Relaxed structures: TiNiSi2

The outermost plane of Ti on both faces of a (001) film of TiNiSi2 was replaced by Zr, Hf or Ta. The film has 16 atoms in its cell. They relaxed, at the in-plane lattice that an earlier step gave it.

A (001) film of TiNiSi2, about 10 Å thick (on the ordered crystal's own axes), relaxed in PBEsol (VASP):
16
Lattice="3.842 0 0 0 5.5951 0 0 0 21.3224" pbc="T T F"
Ti 1.921 0 6.766
Si 0 1.583 7.168
Si 0 4.012 7.168
Ni 1.921 2.798 7.45
Ni 0 0 8.997
Si 1.921 1.233 9.103
Si 1.921 4.363 9.103
Ti 0 2.798 9.936
Ti 1.921 0 11.387
Si 0 1.565 12.219
Si 0 4.03 12.219
Ni 1.921 2.798 12.325
Ni 0 0 13.872
Si 1.921 1.215 14.155
Si 1.921 4.38 14.155
Ti 0 2.798 14.556

A (001) film of TiNiSi2, about 10 Å thick (on the ordered crystal's own axes), with Zr for the outermost Ti, relaxed in PBEsol (VASP):
16
Lattice="3.842 0 0 0 5.5951 0 0 0 20.7909" pbc="T T F"
Zr 1.921 0 6.301
Si 0 1.618 6.944
Si 0 3.978 6.944
Ni 1.921 2.798 7.222
Ni 0 0 8.695
Si 1.921 1.221 8.847
Si 1.921 4.374 8.847
Ti 0 2.798 9.667
Ti 1.921 0 11.124
Si 0 1.577 11.944
Si 0 4.018 11.944
Ni 1.921 2.798 12.096
Ni 0 0 13.569
Si 1.921 1.18 13.847
Si 1.921 4.415 13.847
Zr 0 2.798 14.49

A (001) film of TiNiSi2, about 10 Å thick (on the ordered crystal's own axes), with Hf for the outermost Ti, relaxed in PBEsol (VASP):
16
Lattice="3.842 0 0 0 5.5951 0 0 0 20.7909" pbc="T T F"
Hf 1.921 0 6.356
Si 0 1.616 6.925
Si 0 3.979 6.925
Ni 1.921 2.798 7.211
Ni 0 0 8.716
Si 1.921 1.22 8.853
Si 1.921 4.376 8.853
Ti 0 2.798 9.658
Ti 1.921 0 11.133
Si 0 1.578 11.938
Si 0 4.017 11.938
Ni 1.921 2.798 12.075
Ni 0 0 13.58
Si 1.921 1.181 13.866
Si 1.921 4.414 13.866
Hf 0 2.798 14.435

A (001) film of TiNiSi2, about 10 Å thick (on the ordered crystal's own axes), with Ta for the outermost Ti, relaxed in PBEsol (VASP):
16
Lattice="3.842 0 0 0 5.5951 0 0 0 20.7909" pbc="T T F"
Ta 1.921 0 6.556
Si 0 1.605 6.857
Si 0 3.99 6.857
Ni 1.921 2.798 7.132
Ni 0 0 8.737
Si 1.921 1.238 8.833
Si 1.921 4.357 8.833
Ti 0 2.798 9.68
Ti 1.921 0 11.111
Si 0 1.559 11.958
Si 0 4.036 11.958
Ni 1.921 2.798 12.054
Ni 0 0 13.659
Si 1.921 1.193 13.934
Si 1.921 4.402 13.934
Ta 0 2.798 14.235
